Relaxed structures: Mg2RuH6

One point defect at a time was put into Mg2RuH6: H vacancy; Ru vacancy; Mg-on-Ru antisite. The perfect cell has 72 atoms. Its lattice was held, and the atoms relaxed.

Mg2RuH6 (Fm-3m), relaxed in PBEsol:
{"group": "Fm-3m", "cell": {"a": 6.578}, "sites": [["H", "24e", 0, 0, 0.2546], ["Mg", "8c", 0.25, 0.25, 0.25], ["Ru", "4a", 0, 0, 0]]}

A neutral H vacancy in Mg2RuH6 (Fm-3m), 72-atom cell, spin-polarized, relaxed in PBEsol:
{"group": "I4mm", "cell": {"a": 9.303, "c": 13.156}, "sites": [["H", "2a", 0, 0, 0.1268], ["H", "2a", 0, 0, 0.3763], ["H", "2a", 0, 0, 0.8718], ["H", "4b", 0, 0.5, 0.1269], ["H", "4b", 0, 0.5, 0.3723], ["H", "8c", 0.1224, 0.1224, 0.7448], ["H", "8c", 0.1226, 0.1226, 0.2533], ["H", "8c", 0.1272, 0.1272, 0.9993], ["H", "8c", 0.1274, 0.1274, 0.5051], ["H", "8c", 0.2448, 0.2448, 0.1223], ["H", "8c", 0.2468, 0.2468, 0.8768], ["H", "16e", 0.1224, 0.3771, 0.2498], ["H", "16e", 0.127, 0.3724, 0.9995], ["Mg", "8d", 0, 0.2492, 0.3765], ["Mg", "8d", 0, 0.2495, 0.1248], ["Mg", "8d", 0, 0.25, 0.8744], ["Mg", "8d", 0, 0.2528, 0.6246], ["Ru", "2a", 0, 0, 0.5009], ["Ru", "2a", 0, 0, 0.9993], ["Ru", "4b", 0, 0.5, 0.4996], ["Ru", "8c", 0.2499, 0.2499, 0.2494]]}

A neutral Ru vacancy in Mg2RuH6 (Fm-3m), 72-atom cell, spin-polarized, relaxed in PBEsol:
{"group": "P-1", "cell": {"a": 9.303, "b": 9.303, "c": 9.303, "alpha": 60.0, "beta": 60.0, "gamma": 60.0}, "sites": [["H", "2i", 0.0962, 0.9015, 0.6189], ["H", "2i", 0.0976, 0.1173, 0.4034], ["H", "2i", 0.1176, 0.6375, 0.3813], ["H", "2i", 0.118, 0.8816, 0.137], ["H", "2i", 0.1243, 0.372, 0.1311], ["H", "2i", 0.1262, 0.3748, 0.6284], ["H", "2i", 0.1265, 0.6288, 0.8724], ["H", "2i", 0.1269, 0.1277, 0.8734], ["H", "2i", 0.1271, 0.8932, 0.3931], ["H", "2i", 0.1291, 0.3716, 0.8738], ["H", "2i", 0.1353, 0.8658, 0.8798], ["H", "2i", 0.1365, 0.3789, 0.3666], ["H", "2i", 0.3607, 0.627, 0.1272], ["H", "2i", 0.3615, 0.1199, 0.1351], ["H", "2i", 0.3627, 0.636, 0.619], ["H", "2i", 0.3701, 0.1284, 0.6261], ["H", "2i", 0.3714, 0.8733, 0.6249], ["H", "2i", 0.3731, 0.3722, 0.6272], ["H", "2i", 0.3739, 0.1252, 0.3709], ["H", "2i", 0.3741, 0.1257, 0.8713], ["H", "2i", 0.3786, 0.3668, 0.1208], ["H", "2i", 0.3792, 0.6218, 0.8662], ["H", "2i", 0.3799, 0.6196, 0.3656], ["H", "2i", 0.3803, 0.8651, 0.1198], ["Mg", "2i", 0.1219, 0.1223, 0.1321], ["Mg", "2i", 0.122, 0.6329, 0.6219], ["Mg", "2i", 0.1231, 0.6253, 0.1256], ["Mg", "2i", 0.1254, 0.1224, 0.6223], ["Mg", "2i", 0.3718, 0.8756, 0.3752], ["Mg", "2i", 0.3735, 0.375, 0.875], ["Mg", "2i", 0.3746, 0.8754, 0.8752], ["Mg", "2i", 0.3747, 0.3751, 0.3757], ["Ru", "1a", 0, 0, 0], ["Ru", "1c", 0, 0.5, 0], ["Ru", "1d", 0.5, 0, 0], ["Ru", "1e", 0.5, 0.5, 0], ["Ru", "1f", 0.5, 0, 0.5], ["Ru", "1g", 0, 0.5, 0.5], ["Ru", "1h", 0.5, 0.5, 0.5]]}

A neutral Mg-on-Ru antisite in Mg2RuH6 (Fm-3m), 72-atom cell, relaxed in PBEsol:
72
Lattice="0 6.5781 6.5781 6.5781 0 6.5781 6.5781 6.5781 0" pbc="T T T"
Mg 1.638 1.642 1.635
H 3.295 3.272 1.677
Mg 4.847 4.91 1.701
H 6.909 6.323 1.772
H 4.957 6.617 3.065
H 6.602 8.202 3.083
Ru 3.29 0.003 3.29
H 3.263 1.679 3.298
H 1.676 3.303 3.27
H 4.904 3.279 3.296
Ru 6.579 3.292 3.29
H 3.305 4.906 3.281
H 6.561 4.95 3.508
H 8.211 6.554 3.503
Mg 4.904 1.703 4.842
H 3.285 3.304 4.904
Mg 1.7 4.843 4.904
H 3.5 6.569 4.949
H 6.459 6.696 4.911
Mg 4.953 8.238 4.939
Mg 8.218 8.204 4.921
H 6.599 9.65 4.946
H 6.607 3.064 4.958
Mg 8.236 4.94 4.955
Mg 4.957 4.959 4.959
H 10.07 6.562 4.959
H 6.822 11.391 6.231
H 1.772 6.925 6.342
H 6.691 4.913 6.457
H 8.247 6.703 6.468
H 10.097 8.203 6.548
Mg 6.579 0.003 6.579
H 8.199 3.089 6.595
Ru 3.29 3.292 6.579
Ru 9.868 3.292 6.579
H 4.948 3.506 6.571
H 9.651 4.948 6.6
H 3.061 4.96 6.611
Ru 6.579 6.582 6.579
H 3.507 8.215 6.558
H 8.21 9.657 6.588
H 4.959 10.074 6.563
H 4.91 6.46 6.69
H 6.466 8.25 6.702
H 11.385 6.238 6.817
H 6.335 1.772 6.928
H 6.558 3.513 8.213
Mg 8.204 4.925 8.219
Mg 4.939 4.959 8.238
H 6.699 6.468 8.248
H 3.087 6.601 8.2
H 9.658 6.594 8.21
Mg 4.922 8.223 8.203
Mg 8.201 8.204 8.2
H 6.551 10.1 8.201
Mg 11.457 8.32 8.254
H 9.873 9.859 8.255
Mg 8.253 11.46 8.317
H 4.946 6.609 9.655
H 6.596 8.213 9.651
Ru 6.579 3.292 9.868
Ru 9.868 6.582 9.868
H 9.853 8.257 9.877
H 8.254 9.884 9.863
H 11.482 9.86 9.889
H 9.895 11.484 9.861
H 6.555 4.961 10.076
H 8.2 6.546 10.094
H 6.248 6.84 11.387
Mg 8.311 8.253 11.458
H 9.862 9.891 11.482
Mg 11.52 11.521 11.524
